Orthorhombic Mg2V2CrO8 from first principles

The starting structure is that of Mg2CoV2O8 (Cmce), with Co replaced by Cr.

Method
VASP relaxed the atoms and the lattice in PBE+U, with PBE PAW potentials (O, Mg, V_pv, Cr_pv), a 520 eV cutoff, Gaussian smearing of 0.05 eV, U = 3.25 eV on V d, U = 3.7 eV on Cr d and 4×4×3 k-points along the computed cell's own vectors. r2SCAN was run once at that geometry, with no U, from the same starting spins. Its potential for Cr has the 3p shell in the core. The spins are collinear and spin–orbit coupling is left out, so no moment has an orbital part. An atom's moment is the part within a sphere round it, so the atoms' moments needn't add up to the cell's. In a test, such moments on V to Ni lay typically 0.2 to 0.4 μB from measured ordered moments. In a test, a search of spin orders like the one below ended with antiparallel spins for three in four known antiferromagnets, and with parallel ones for seven in eight ferromagnets.

Computing times, on virtual CPUs of a shared Intel Xeon server
Method | k-points | Work | Runs | Total CPU time
PBE+U (VASP) | 4×4×3 | 1 cell of 26 atoms, relaxed | 4 | 1.8 h
r2SCAN (VASP) | 4×4×3 | 1 cell of 26 atoms, fixed geometry | 1 | 67 min
A total includes any relaxation, mostly from another method's geometry, and further runs for band edges, spin states, other properties or references, whose cells and meshes can differ.

The PBE+U formation energy is against the pure elements, each relaxed by the same method but with no U on V or Cr. It includes the fitted corrections of Wang et al. (2021) that the Materials Project uses: −0.687 eV for each O, −1.700 eV for each V and −1.999 eV for each Cr. In a test on known compounds, such values lay typically 0.05 eV per atom from measured enthalpies, and over 0.18 in one case of ten. It doesn't show whether the crystal is stable against other compounds.

Results
Net spin moment of the 26-atom cell: PBE+U gives 8.00 μB, r2SCAN gives 8.00 μB
Formation energy: PBE+U gives −2.586 eV/atom
Volume: PBE+U gives 11.68 Å³ per atom

In PBE+U the state given has parallel spins, and a gap at the computed k-points. Its spins started with sizes of 3 μB on V and 4 μB on Cr. The crystal was first relaxed from a start with parallel spins, and one other pattern of signs was then tried at that geometry. The first state is the one given. The other had antiparallel spins that cancel, and lay within 1 meV per atom of Cr of it, above or below. So small a difference leaves the true order open. The relaxation kept the symmetry of the atoms and their starting spins. Any distortions of under 0.02 Å were then averaged out.

Structure
The crystal is orthorhombic, Cmce (No. 64), with a = 6.206 Å, b = 11.652 Å, c = 8.399 Å. These and the sites are of the conventional cell, and the computed one has 26 atoms.

Element | Site | Position | Spin moment in PBE+U (μB) | Spin moment in r2SCAN (μB)
O | 16g | 0.2741, 0.3824, 0.0002 | −0.04 | −0.04
O | 8f | 0, 0.2508, 0.2261 | −0.01 | −0.01
O | 8f | 0, 0.4965, 0.2434 | −0.02 | −0.01
Mg | 8e | 1/4, 0.3642, 1/4 | 0.00 | 0.00
V | 8f | 0, 0.1218, 0.1205 | 0.24 | 0.31
Cr | 4b | 0, 0, 1/2 | 3.57 | 3.42